Relaxed structures from a DFT study of interstitial Zn in Dy2O3 (Ia-3)

They can include metastable forms and reference structures, such as a clean host or a free molecule. Learned potentials proposed many of the starting structures, and made any amorphous part.

A periodic cell (Dy32O48Zn), relaxed in DD-RSH-CAM:
81
Lattice="0 0 -10.5989 0 10.5989 0 10.5989 0 0" pbc="T T T"
Dy 5.282 0.011 -10.552
Dy 2.615 8.295 -10.55
O 6.74 3.842 -9.642
O 1.478 6.65 -9.562
O 9.103 9.197 -9.573
O 3.767 1.346 -9.529
O 9.554 1.471 -9.255
O 1.042 3.777 -9.266
O 6.339 6.744 -9.299
O 9.262 6.308 -9.188
O 4.259 9.078 -9.176
O 6.671 1.03 -9.091
O 3.905 4.215 -9.115
O 1.361 9.545 -9.086
Dy 5.281 2.629 -8.322
Dy 10.58 7.916 -8.33
Dy 7.722 5.166 -8.1
Dy 2.298 5.274 -7.977
Dy 8.302 10.578 -7.971
Dy 2.988 10.559 -7.911
Dy 0.032 2.596 -7.647
Dy 5.381 7.881 -7.623
O 1.375 1.014 -6.767
O 9.273 4.167 -6.845
O 3.929 6.309 -6.806
O 6.7 9.556 -6.777
O 4.215 1.529 -6.682
O 6.394 3.735 -6.733
O 7.127 6.57 -6.674
O 0.994 6.751 -6.709
O 9.604 9.103 -6.716
O 9.105 1.343 -6.375
O 1.501 3.905 -6.378
O 3.832 9.21 -6.27
Dy 5.369 5.198 -5.434
Dy 8.046 8.155 -5.433
Dy 10.561 0.001 -5.288
Dy 5.328 0.125 -5.348
Dy 2.627 2.323 -5.29
Dy 7.984 2.962 -5.329
Dy 10.583 5.245 -5.327
Dy 2.524 7.607 -5.34
Zn 5.404 7.84 -4.758
O 6.824 1.391 -4.255
O 3.822 3.985 -4.29
O 9.12 6.625 -4.279
O 1.437 9.213 -4.269
O 1.033 1.478 -3.928
O 9.543 3.773 -3.942
O 6.667 4.224 -3.862
O 3.912 1.095 -3.815
O 1.314 6.303 -3.836
O 9.14 9.49 -3.842
O 3.983 7.022 -3.729
O 6.017 9.329 -3.701
Dy 5.295 2.662 -2.993
Dy 10.567 7.925 -3.004
Dy 2.965 5.311 -2.658
Dy 8.245 5.295 -2.688
Dy 2.319 10.569 -2.669
Dy 7.564 10.58 -2.644
Dy 10.58 2.626 -2.323
Dy 5.237 7.963 -2.049
O 9.22 1.011 -1.518
O 1.368 4.218 -1.536
O 6.652 6.308 -1.482
O 6.322 1.482 -1.374
O 4.219 3.787 -1.402
O 9.535 6.766 -1.412
O 1.029 9.072 -1.383
O 3.867 9.586 -1.38
O 1.49 1.339 -1.073
O 9.083 3.909 -1.069
O 3.753 6.639 -0.952
O 6.787 9.226 -0.965
Dy 0.017 5.278 -0.061
Dy 7.947 2.271 -0.032
Dy 2.636 2.954 -0.027
Dy 5.279 5.249 -0.002
Dy 7.956 7.569 -0.013
Dy 10.593 10.574 -0.024

A periodic cell (Dy32O48Zn, charge -1, net moment 1 μB), relaxed in DD-RSH-CAM:
81
Lattice="0 0 -10.5989 0 10.5989 0 10.5989 0 0" pbc="T T T"
Dy 5.196 0.006 -10.567
Dy 2.676 8.236 -10.58
O 6.819 3.922 -9.573
O 1.501 6.635 -9.557
O 3.766 1.387 -9.524
O 9.082 9.189 -9.457
O 9.544 1.45 -9.325
O 1.099 3.774 -9.257
O 6.359 6.792 -9.269
O 9.238 6.336 -9.169
O 4.235 9.1 -9.21
O 6.657 1.046 -9.112
O 3.958 4.246 -9.143
O 1.336 9.526 -9.138
Dy 5.316 2.655 -8.302
Dy 10.596 7.917 -8.315
Dy 2.347 5.285 -7.986
Dy 7.629 5.321 -8.009
Dy 2.982 10.578 -7.991
Dy 8.282 10.598 -7.982
Dy 10.594 2.657 -7.701
Dy 5.33 7.937 -7.66
O 1.435 1.135 -6.916
O 9.231 4.245 -6.845
O 3.979 6.319 -6.838
O 6.675 9.541 -6.807
O 4.3 1.459 -6.71
O 6.379 3.792 -6.691
O 1.07 6.784 -6.708
O 9.578 9.08 -6.642
O 9.167 1.363 -6.438
O 1.496 3.954 -6.399
O 6.844 6.688 -6.369
O 3.799 9.2 -6.381
Dy 0.183 10.591 -5.527
Dy 2.709 2.372 -5.377
Dy 7.979 2.91 -5.311
Dy 5.356 5.297 -5.321
Dy 10.597 5.307 -5.349
Dy 2.668 7.558 -5.331
Dy 7.934 8.296 -5.333
Dy 5.28 10.583 -5.321
O 1.538 9.188 -4.368
O 6.735 1.354 -4.263
O 3.846 3.944 -4.297
O 9.119 6.742 -4.265
O 1.156 1.629 -4.07
O 9.559 3.821 -3.983
O 4.265 6.764 -3.955
O 6.35 9.059 -3.915
O 3.928 1.044 -3.843
O 6.696 4.22 -3.842
O 1.392 6.284 -3.84
Dy 5.29 2.644 -3.033
Zn 9.824 10.507 -3.026
Dy 0.033 7.89 -2.901
Dy 2.999 5.27 -2.675
Dy 8.317 5.267 -2.685
Dy 2.269 10.582 -2.705
Dy 7.32 10.513 -2.487
Dy 0.043 2.663 -2.387
Dy 5.237 7.908 -2.297
O 9.075 9.173 -1.691
O 9.092 1.189 -1.642
O 6.7 6.337 -1.561
O 1.395 4.225 -1.524
O 3.902 9.565 -1.524
O 4.261 3.79 -1.402
O 9.666 6.578 -1.433
O 1.23 8.948 -1.374
O 6.243 1.496 -1.338
O 1.464 1.342 -1.076
O 9.111 3.894 -1.073
O 3.81 6.627 -1.061
O 6.524 9.154 -0.91
Dy 8.074 7.705 -0.204
Dy 10.471 10.416 -0.198
Dy 7.943 2.309 -0.032
Dy 2.651 2.955 -0.041
Dy 0.006 5.234 -0.005
Dy 5.349 5.298 -0.028

A periodic cell (Dy32O48Zn, charge -2), relaxed in DD-RSH-CAM:
81
Lattice="0 0 -10.5989 0 10.5989 0 10.5989 0 0" pbc="T T T"
Dy 5.187 0.01 -10.579
Dy 2.69 8.223 -10.566
O 6.817 3.926 -9.565
O 1.504 6.626 -9.554
O 3.768 1.393 -9.515
O 9.087 9.183 -9.461
O 9.549 1.453 -9.324
O 1.098 3.781 -9.259
O 6.355 6.788 -9.268
O 9.241 6.334 -9.173
O 4.25 9.108 -9.202
O 6.66 1.041 -9.113
O 3.965 4.248 -9.136
O 1.35 9.514 -9.138
Dy 5.321 2.65 -8.304
Dy 0.002 7.926 -8.317
Dy 8.301 -0.001 -7.987
Dy 2.346 5.287 -7.988
Dy 7.634 5.323 -8.006
Dy 2.976 10.573 -7.989
Dy 10.597 2.651 -7.704
Dy 5.341 7.942 -7.654
O 1.431 1.131 -6.914
O 9.232 4.245 -6.841
O 3.983 6.319 -6.84
O 6.686 9.547 -6.807
O 4.315 1.446 -6.721
O 6.376 3.793 -6.687
O 1.064 6.775 -6.71
O 9.595 9.097 -6.657
O 9.161 1.38 -6.445
O 1.502 3.959 -6.412
O 6.847 6.689 -6.373
O 3.806 9.191 -6.388
Dy 0.168 0.023 -5.461
Dy 2.731 2.386 -5.399
Dy 7.975 2.905 -5.305
Dy 0.001 5.297 -5.335
Dy 5.367 5.309 -5.314
Dy 2.662 7.554 -5.334
Dy 7.962 8.322 -5.328
Dy 5.273 10.575 -5.315
O 1.561 9.19 -4.4
O 6.715 1.362 -4.269
O 3.85 3.958 -4.3
O 9.108 6.715 -4.284
O 1.198 1.723 -4.098
O 9.555 3.804 -3.977
O 4.258 6.763 -3.953
O 3.922 1.046 -3.85
O 6.327 9.047 -3.921
O 6.694 4.22 -3.838
O 1.385 6.294 -3.842
Dy 5.28 2.64 -3.035
Zn 9.845 10.517 -2.985
Dy 0.004 7.952 -2.923
Dy 2.983 5.27 -2.677
Dy 8.329 5.26 -2.685
Dy 2.227 10.583 -2.704
Dy 7.316 10.503 -2.499
Dy 0.041 2.597 -2.389
Dy 5.229 7.908 -2.294
O 9.049 9.165 -1.665
O 9.019 1.196 -1.622
O 6.699 6.33 -1.564
O 1.39 4.209 -1.532
O 3.894 9.556 -1.521
O 4.258 3.795 -1.404
O 9.664 6.583 -1.448
O 6.22 1.504 -1.337
O 1.248 8.875 -1.349
O 9.111 3.894 -1.063
O 3.813 6.613 -1.059
O 1.501 1.347 -1.033
O 6.511 9.143 -0.903
Dy 10.479 10.403 -0.252
Dy 8.076 7.706 -0.208
Dy 7.941 2.305 -0.029
Dy 2.651 2.963 -0.038
Dy 0.009 5.237 -0.026
Dy 5.355 5.294 -0.031

A periodic cell (Dy32O48Zn, charge -2, net moment 2 μB), relaxed in DD-RSH-CAM:
81
Lattice="0 0 -10.5989 0 10.5989 0 10.5989 0 0" pbc="T T T"
Dy 5.188 0.009 -10.56
Dy 2.666 8.247 -10.59
O 6.801 3.937 -9.554
O 1.499 6.635 -9.574
O 3.75 1.385 -9.52
O 9.078 9.179 -9.463
O 9.544 1.453 -9.306
O 1.095 3.782 -9.27
O 6.356 6.788 -9.265
O 9.242 6.327 -9.17
O 4.234 9.093 -9.21
O 6.644 1.047 -9.103
O 3.949 4.242 -9.146
O 1.34 9.517 -9.142
Dy 5.309 2.656 -8.293
Dy 10.597 7.924 -8.317
Dy 2.345 5.292 -7.996
Dy 7.636 5.316 -7.994
Dy 2.971 10.565 -7.98
Dy 8.285 10.593 -7.987
Dy 0.001 2.655 -7.709
Dy 5.343 7.935 -7.652
O 1.442 1.146 -6.916
O 9.239 4.237 -6.84
O 3.99 6.308 -6.842
O 6.684 9.54 -6.799
O 4.31 1.44 -6.715
O 6.386 3.775 -6.677
O 1.071 6.785 -6.719
O 9.575 9.097 -6.671
O 9.162 1.37 -6.486
O 1.511 3.96 -6.411
O 6.856 6.687 -6.365
O 3.817 9.188 -6.392
Dy 0.159 0.023 -5.494
Dy 2.732 2.381 -5.39
Dy 8.019 2.862 -5.271
Dy 0.003 5.305 -5.347
Dy 5.38 5.295 -5.316
Dy 2.671 7.56 -5.335
Dy 7.977 8.315 -5.314
Dy 5.285 10.572 -5.312
O 1.605 9.204 -4.368
O 6.702 1.355 -4.26
O 3.858 3.953 -4.296
O 9.109 6.698 -4.283
O 1.248 1.663 -4.055
O 9.576 3.844 -3.977
O 4.272 6.764 -3.957
O 1.401 6.288 -3.86
O 6.361 9.063 -3.904
O 3.948 1.04 -3.839
O 6.703 4.209 -3.834
Zn 9.774 10.528 -3.114
Dy 5.287 2.646 -3.029
Dy 0.026 7.915 -2.922
Dy 2.986 5.267 -2.68
Dy 8.318 5.268 -2.689
Dy 2.272 10.593 -2.717
Dy 7.328 10.535 -2.469
Dy 10.589 2.594 -2.412
Dy 5.237 7.916 -2.299
O 9.06 9.173 -1.68
O 6.687 6.337 -1.563
O 9.072 1.167 -1.502
O 1.381 4.207 -1.546
O 3.901 9.57 -1.521
O 4.25 3.794 -1.399
O 9.651 6.583 -1.44
O 1.222 8.964 -1.388
O 6.231 1.507 -1.324
O 1.451 1.332 -1.073
O 9.094 3.895 -1.071
O 3.802 6.63 -1.065
O 6.516 9.155 -0.899
Dy 8.074 7.706 -0.213
Dy 10.445 10.411 -0.22
Dy 2.631 2.947 -0.055
Dy 7.939 2.318 0
Dy 0.005 5.232 -0.034
Dy 5.341 5.302 -0.024

A periodic cell (Dy32O48Zn, charge +1, net moment 1 μB), relaxed in HSE06:
81
Lattice="0 0 -10.5989 0 10.5989 0 10.5989 0 0" pbc="T T T"
Dy 2.625 8.279 -10.57
Dy 5.284 10.595 -10.566
O 6.771 3.861 -9.593
O 1.49 6.643 -9.559
O 9.108 9.193 -9.57
O 3.764 1.326 -9.517
O 6.359 6.737 -9.274
O 9.564 1.463 -9.232
O 1.04 3.759 -9.24
O 4.247 9.072 -9.178
O 6.666 1.011 -9.08
O 3.917 4.224 -9.106
O 9.242 6.303 -9.136
O 1.379 9.532 -9.069
Dy 5.287 2.628 -8.321
Dy 10.579 7.915 -8.32
Dy 7.672 5.203 -8.025
Dy 2.29 5.257 -7.97
Dy 8.308 10.567 -7.967
Dy 3.001 10.554 -7.904
Dy 5.368 7.875 -7.68
Dy 0.019 2.596 -7.618
O 1.377 0.997 -6.77
O 9.248 4.185 -6.82
O 3.913 6.329 -6.81
O 6.683 9.537 -6.796
O 4.227 1.514 -6.68
O 6.346 3.732 -6.686
O 0.974 6.735 -6.702
O 9.575 9.068 -6.676
O 6.968 6.561 -6.493
O 9.087 1.335 -6.35
O 1.5 3.898 -6.348
O 3.889 9.174 -6.161
Dy 5.382 0.195 -5.36
Dy 5.33 5.213 -5.38
Dy 2.627 2.3 -5.277
Dy 7.979 2.977 -5.306
Dy 10.567 5.236 -5.306
Dy 2.462 7.552 -5.331
Dy 8.008 8.227 -5.349
Dy 10.57 10.592 -5.281
Zn 5.197 8.009 -4.956
O 3.808 3.948 -4.263
O 9.096 6.634 -4.258
O 1.453 9.195 -4.266
O 6.849 1.387 -4.217
O 1.042 1.468 -3.92
O 9.553 3.761 -3.924
O 6.24 9.17 -3.85
O 3.953 1.05 -3.809
O 6.66 4.247 -3.828
O 1.332 6.299 -3.811
O 4.12 6.887 -3.842
O 9.174 9.508 -3.805
Dy 5.303 2.654 -2.97
Dy 10.571 7.922 -2.981
Dy 8.28 5.267 -2.655
Dy 2.321 10.564 -2.663
Dy 2.964 5.273 -2.634
Dy 7.601 10.589 -2.609
Dy 10.594 2.613 -2.302
Dy 5.281 7.93 -2.113
O 9.231 1.001 -1.494
O 1.369 4.218 -1.51
O 6.669 6.303 -1.488
O 6.327 1.477 -1.352
O 4.231 3.771 -1.377
O 9.552 6.758 -1.383
O 1.042 9.067 -1.373
O 3.908 9.55 -1.438
O 1.509 1.331 -1.06
O 9.092 3.891 -1.045
O 3.786 6.639 -0.999
O 6.79 9.205 -0.997
Dy 7.957 2.267 0.001
Dy 2.636 2.948 -0.003
Dy 5.295 5.237 -0.004
Dy 0.005 5.26 -0.018
Dy 7.972 7.562 -0.004
Dy 0.017 10.573 -0.001

A periodic cell (Dy32O48Zn, charge +1, net moment 1 μB), relaxed in DD-RSH-CAM:
81
Lattice="0 0 -10.5989 0 10.5989 0 10.5989 0 0" pbc="T T T"
Dy 5.285 0.001 -10.564
Dy 7.956 2.266 -10.597
Dy 2.624 8.271 -10.567
O 6.768 3.859 -9.591
O 1.487 6.638 -9.555
O 9.11 9.194 -9.564
O 3.765 1.326 -9.513
O 6.364 6.735 -9.283
O 9.56 1.458 -9.23
O 1.044 3.765 -9.237
O 4.244 9.078 -9.18
O 6.666 1.014 -9.079
O 3.917 4.221 -9.109
O 9.241 6.304 -9.143
O 1.379 9.53 -9.072
Dy 5.284 2.629 -8.315
Dy 10.579 7.912 -8.317
Dy 7.672 5.203 -8.024
Dy 2.303 5.259 -7.965
Dy 8.301 10.565 -7.961
Dy 3 10.551 -7.905
Dy 5.367 7.871 -7.696
Dy 0.022 2.593 -7.619
O 1.38 0.994 -6.765
O 9.248 4.18 -6.82
O 3.921 6.341 -6.794
O 6.678 9.524 -6.788
O 4.224 1.504 -6.682
O 6.352 3.733 -6.688
O 0.977 6.729 -6.704
O 9.573 9.071 -6.678
O 6.96 6.567 -6.507
O 9.089 1.336 -6.352
O 1.495 3.899 -6.351
O 3.914 9.161 -6.15
Dy 5.39 0.2 -5.357
Dy 5.333 5.208 -5.377
Dy 2.63 2.307 -5.282
Dy 7.976 2.973 -5.306
Dy 10.565 5.236 -5.308
Dy 2.459 7.555 -5.331
Dy 8.009 8.223 -5.345
Dy 10.566 10.59 -5.281
Zn 5.182 8.024 -4.95
O 3.806 3.95 -4.257
O 9.1 6.632 -4.256
O 1.447 9.196 -4.264
O 6.848 1.39 -4.209
O 1.048 1.466 -3.921
O 9.55 3.764 -3.925
O 6.23 9.178 -3.857
O 3.952 1.057 -3.814
O 6.665 4.243 -3.827
O 1.329 6.302 -3.815
O 4.111 6.896 -3.848
O 9.173 9.505 -3.806
Dy 5.302 2.66 -2.97
Dy 10.568 7.923 -2.977
Dy 8.279 5.268 -2.653
Dy 2.326 10.561 -2.665
Dy 2.96 5.278 -2.635
Dy 7.604 10.585 -2.611
Dy 10.593 2.612 -2.306
Dy 5.282 7.93 -2.121
O 9.23 1.003 -1.491
O 1.37 4.213 -1.509
O 6.669 6.305 -1.484
O 6.33 1.475 -1.355
O 4.227 3.776 -1.377
O 9.55 6.754 -1.383
O 1.047 9.07 -1.373
O 3.908 9.547 -1.429
O 1.506 1.33 -1.063
O 9.096 3.888 -1.046
O 3.791 6.641 -1.005
O 6.783 9.206 -1.001
Dy 2.636 2.945 -0.002
Dy 5.294 5.238 -0.003
Dy 0.008 5.261 -0.021
Dy 7.974 7.569 -0.009
Dy 0.015 10.572 -0.001

A periodic cell (Dy32O48Zn, charge +1, atomic moments summing to 0.8 μB), relaxed in r2SCAN:
81
Lattice="0 0 -10.5989 0 10.5989 0 10.5989 0 0" pbc="T T T"
Dy 7.986 2.301 -10.556
Dy 2.639 2.98 -10.563
Dy 0.016 5.323 -10.59
Dy 5.299 5.288 -10.572
Dy 7.935 7.595 -10.569
Dy 2.686 8.294 -10.589
O 3.867 1.394 -9.55
O 6.821 3.921 -9.532
O 1.488 6.721 -9.508
O 9.102 9.213 -9.537
O 9.727 1.418 -9.178
O 1.038 3.85 -9.192
O 6.334 6.788 -9.193
O 4.301 9.114 -9.206
O 1.458 9.653 -9.171
O 6.716 1.054 -9.078
O 3.927 4.258 -9.073
O 9.22 6.322 -9.072
Dy 5.33 2.677 -8.276
Dy 10.546 7.881 -8.23
Zn 0.341 0.087 -7.993
Dy 3.188 0.021 -7.933
Dy 2.322 5.33 -7.923
Dy 7.58 5.316 -7.914
Dy 8.213 10.535 -7.876
Dy 10.57 2.834 -7.555
Dy 5.294 7.926 -7.566
O 1.466 1.181 -6.878
O 3.916 6.348 -6.754
O 9.198 4.321 -6.733
O 6.624 9.536 -6.733
O 4.302 1.508 -6.642
O 6.342 3.814 -6.642
O 1.042 6.801 -6.635
O 9.406 8.931 -6.561
O 9.09 1.385 -6.322
O 1.486 3.968 -6.303
O 6.759 6.657 -6.305
O 3.814 9.229 -6.306
Dy 2.667 2.337 -5.274
Dy 7.93 3.004 -5.257
Dy 5.282 5.294 -5.261
Dy 2.646 7.62 -5.268
Dy 5.297 0.004 -5.238
Dy 10.593 5.331 -5.237
Dy 7.875 8.225 -5.205
Dy 10.515 10.571 -5.202
O 6.788 1.383 -4.219
O 3.794 3.93 -4.217
O 9.083 6.652 -4.184
O 1.468 9.238 -4.245
O 1.039 1.492 -3.945
O 9.55 3.805 -3.897
O 4.252 6.801 -3.891
O 6.309 9.129 -3.861
O 3.922 1.07 -3.776
O 6.66 4.257 -3.764
O 1.376 6.349 -3.765
O 9.21 9.549 -3.735
Dy 10.593 7.921 -2.971
Dy 5.297 2.664 -2.946
Dy 2.33 10.598 -2.655
Dy 7.58 0.012 -2.628
Dy 2.996 5.305 -2.614
Dy 8.28 5.281 -2.597
Dy 0.02 2.673 -2.303
Dy 5.3 7.942 -2.27
O 9.218 1.071 -1.509
O 1.381 4.256 -1.463
O 6.668 6.338 -1.46
O 3.943 9.566 -1.475
O 1.08 9.059 -1.386
O 6.379 1.53 -1.328
O 4.241 3.797 -1.332
O 9.549 6.804 -1.336
O 1.489 1.35 -1.052
O 9.129 3.92 -1
O 3.807 6.67 -1.004
O 6.812 9.231 -1.015
Dy 10.542 10.526 -0.188
Dy 5.332 0.013 0.001

A periodic cell (Dy32O48Zn, charge -1, atomic moments summing to 0.7 μB), relaxed in r2SCAN:
81
Lattice="0 0 -10.5989 0 10.5989 0 10.5989 0 0" pbc="T T T"
Dy 5.286 5.277 -10.579
Dy 7.944 7.566 -10.592
Dy 5.305 0.027 -10.498
Dy 2.612 8.302 -10.54
O 6.756 3.883 -9.607
O 1.467 6.645 -9.566
O 9.087 9.196 -9.559
O 3.807 1.389 -9.536
O 9.547 1.455 -9.253
O 1.019 3.765 -9.273
O 6.34 6.756 -9.235
O 4.266 9.076 -9.2
O 6.681 1.069 -9.062
O 3.901 4.222 -9.101
O 9.241 6.301 -9.147
O 1.33 9.537 -9.114
Dy 5.276 2.611 -8.279
Dy 10.569 7.924 -8.303
Dy 2.933 0.024 -7.976
Dy 7.67 5.216 -8.015
Dy 2.266 5.269 -7.965
Dy 8.252 10.557 -7.946
Dy 10.586 2.612 -7.641
Dy 5.28 7.892 -7.571
O 1.334 1.042 -6.796
O 9.257 4.204 -6.798
O 3.894 6.23 -6.84
O 6.635 9.519 -6.764
O 6.438 3.677 -6.737
O 0.983 6.76 -6.694
O 9.524 9.073 -6.693
O 4.221 1.459 -6.635
O 6.948 6.534 -6.474
O 3.644 9.229 -6.528
O 9.07 1.341 -6.396
O 1.486 3.896 -6.367
Dy 5.311 5.071 -5.493
Dy 2.621 2.293 -5.298
Dy 7.959 2.901 -5.296
Dy 0.009 5.252 -5.3
Dy 2.586 7.713 -5.335
Dy 7.955 8.211 -5.339
Dy 10.529 10.595 -5.302
Dy 5.11 10.395 -5.166
Zn 5.198 7.541 -4.519
O 1.273 9.168 -4.369
O 3.787 3.974 -4.279
O 9.125 6.619 -4.261
O 6.751 1.276 -4.245
O 1.038 1.431 -3.939
O 9.552 3.752 -3.933
O 6.671 4.164 -3.865
O 3.886 1.141 -3.784
O 1.45 6.339 -3.823
O 3.86 8.913 -3.772
O 6.486 8.965 -3.793
O 9.194 9.529 -3.81
Dy 5.301 2.616 -2.989
Dy 10.567 7.918 -3.017
Dy 2.409 10.39 -2.776
Dy 8.225 5.287 -2.677
Dy 2.976 5.252 -2.623
Dy 7.608 10.566 -2.646
Dy 0.018 2.582 -2.328
Dy 5.214 8.118 -2.019
O 9.22 1.021 -1.519
O 1.383 4.226 -1.538
O 6.343 1.491 -1.359
O 4.24 3.79 -1.378
O 6.661 6.325 -1.436
O 9.525 6.756 -1.395
O 1.038 9.044 -1.402
O 3.85 9.694 -1.224
O 9.093 3.904 -1.07
O 3.762 6.683 -1.066
O 1.485 1.335 -1.045
O 6.794 9.259 -0.947
Dy 10.595 5.281 -0.051
Dy 7.953 2.288 -0.013
Dy 2.637 2.94 -0.023
Dy 10.594 10.572 -0.047
